Crystal record: V2PtAuNi8 (P-4m2)

V2PtAuNi8 was derived from VPdNi4 (F-43m) by replacing 50% of the Pd by Au in an ordered pattern, then replacing Pd by Pt.

PBEsol: plane-wave DFT (Quantum ESPRESSO), gave the structure
MACE-MPA-0: machine-learned potential, relaxed for itself

Computing times, on virtual CPUs of a shared Intel Xeon server
Method | k-points | One run
PBEsol (Quantum ESPRESSO) | 7×7×5 | 3.3 min on 8 CPUs
r2SCAN (VASP) | 7×7×5 | not given
MVS (VASP) | 7×7×5 | not given
MACE-MPA-0 | n/a | under 1 s on 1 CPU
One run is the wall time to compute the 12-atom cell from scratch, at fixed geometry with those k-points, plus any analysis of its bands, orbitals and charges, which differs between methods.

The properties listed below are for a state with no moment on Ni. The density of states is a broadened average over interpolated bands, and can be 20% or more from the value at the Fermi level itself.

data_V2PtAuNi8
_symmetry_space_group_name_H-M 'P-4m2'
_symmetry_Int_Tables_number 115
_cell_length_a 4.618
_cell_length_b 4.618
_cell_length_c 6.54
_cell_angle_alpha 90
_cell_angle_beta 90
_cell_angle_gamma 90
loop_
_atom_site_label
_atom_site_fract_x
_atom_site_fract_y
_atom_site_fract_z
V1 0 0.5 0.2366
Ni1 0.2484 0 0.3744
Ni2 0.5 0.2499 0.124
Au1 0.5 0.5 0.5
Pt1 0 0 0

At 0 K, MACE-MPA-0 finds no imaginary vibration in a supercell of 48 atoms.

Property | Method and value
Formation energy (eV/atom) | PBEsol gives −0.140, MACE-MPA-0 gives −0.106
Volume per atom (Å³) | PBEsol gives 11.62, MACE-MPA-0 gives 12.29
Bulk modulus (GPa) | MACE-MPA-0 gives 222
Density of states within 0.4 eV of E_F (states/eV per atom) | PBEsol gives 1.04

It has no band gap in PBEsol, and the states at the Fermi level are mainly Ni d.